Relaxed structures: Cu6InBi

Biaxial strain was applied to Cu6InBi in the (001) plane. Positive strain is tensile. Indices refer to the conventional cell of the ordered crystal (Pmm2). The atoms and the rest of the lattice relaxed, so that the only stress is the imposed one.

Cu6InBi (Pmm2), -1.5% biaxial strain in the (001) plane, relaxed in PBE (VASP):
{"group": "Pmm2", "cell": {"a": 4.199, "b": 5.592, "c": 5.265}, "sites": [["Bi", "1a", 0, 0, 0.3644], ["Cu", "1b", 0, 0.5, 0.273], ["Cu", "1c", 0.5, 0, 0.7571], ["Cu", "2g", 0, 0.2547, 0.8547], ["Cu", "2h", 0.5, 0.2733, 0.1335], ["In", "1d", 0.5, 0.5, 0.6291]]}

Cu6InBi (Pmm2), +1.5% biaxial strain in the (001) plane, relaxed in PBE (VASP):
{"group": "Pmm2", "cell": {"a": 4.327, "b": 5.762, "c": 5.036}, "sites": [["Bi", "1a", 0, 0, 0.3515], ["Cu", "1b", 0, 0.5, 0.285], ["Cu", "1c", 0.5, 0, 0.7551], ["Cu", "2g", 0, 0.2584, 0.849], ["Cu", "2h", 0.5, 0.2796, 0.1371], ["In", "1d", 0.5, 0.5, 0.6362]]}

Cu6InBi (Pmm2), +3% biaxial strain in the (001) plane, relaxed in PBE (VASP) (doubtful):
{"group": "Pmm2", "cell": {"a": 4.391, "b": 5.847, "c": 4.932}, "sites": [["Bi", "1a", 0, 0, 0.3463], ["Cu", "1b", 0, 0.5, 0.2912], ["Cu", "1c", 0.5, 0, 0.7534], ["Cu", "2g", 0, 0.2625, 0.8461], ["Cu", "2h", 0.5, 0.2814, 0.1388], ["In", "1d", 0.5, 0.5, 0.6392]]}

Cu6InBi (Pmm2), +3% biaxial strain in the (001) plane, other dimensions held, relaxed in PBE (VASP):
{"group": "Pmm2", "cell": {"a": 4.391, "b": 5.847, "c": 5.14}, "sites": [["Bi", "1a", 0, 0, 0.3537], ["Cu", "1b", 0, 0.5, 0.2755], ["Cu", "1c", 0.5, 0, 0.7641], ["Cu", "2g", 0, 0.2552, 0.8524], ["Cu", "2h", 0.5, 0.2827, 0.1341], ["In", "1d", 0.5, 0.5, 0.6338]]}
